MoRuSiGe (Pmm2)

The starting structure is that of RuSi (Pm-3m), with 1/2 of the Si replaced by Ge and 1/2 of the Ru replaced by Mo in one ordered arrangement.

The geometry is from PBE (VASP, 500 eV cutoff) under symmetry constraints. Values from the machine-learned potential PET-OMat-S follow a separate relaxation.

Computing times, on virtual CPUs of a shared server
Method | k-points | One run
PBE (VASP) | 10×7×2 | not given
MS2 (GPAW) | 10×7×2 | 5.9 min on 8 CPUs
PET-OMat-S | n/a | under 1 s on 1 CPU
One run is the wall time to compute the 12-atom cell from scratch, at fixed geometry with those k-points, plus any analysis of its bands, orbitals and charges, which differs between methods.

The density of states is a broadened average over interpolated bands, and can be 20% or more from the value at the Fermi level itself.

data_MoRuSiGe
_symmetry_space_group_name_H-M 'Pmm2'
_symmetry_Int_Tables_number 25
_cell_length_a 3.023
_cell_length_b 4.303
_cell_length_c 12.967
_cell_angle_alpha 90
_cell_angle_beta 90
_cell_angle_gamma 90
loop_
_atom_site_label
_atom_site_fract_x
_atom_site_fract_y
_atom_site_fract_z
Si1 0.5 0.5 0.3275
Si2 0.5 0 0.5081
Si3 0.5 0.5 0.6614
Ge1 0.5 0.5 0.0012
Ge2 0.5 0 0.1686
Ge3 0.5 0 0.8329
Mo1 0 0 0.3433
Mo2 0 0.5 0.494
Mo3 0 0.5 0.8265
Ru1 0 0 0.0054
Ru2 0 0.5 0.172
Ru3 0 0 0.659

Property | Method and value
Formation energy (eV/atom) | PBE gives −0.191, PET-OMat-S gives −0.181
Volume per atom (Å³) | PBE gives 14.06, PET-OMat-S gives 14.05
Bulk modulus (GPa) | PET-OMat-S gives 200
Density of states within 0.4 eV of E_F (states/eV per atom) | PBE gives 0.69

It has no band gap in PBE, and the states at the Fermi level are mainly Mo d and Ru d.

At 0 K, PET-OMat-S finds a vibration that is very soft or unstable.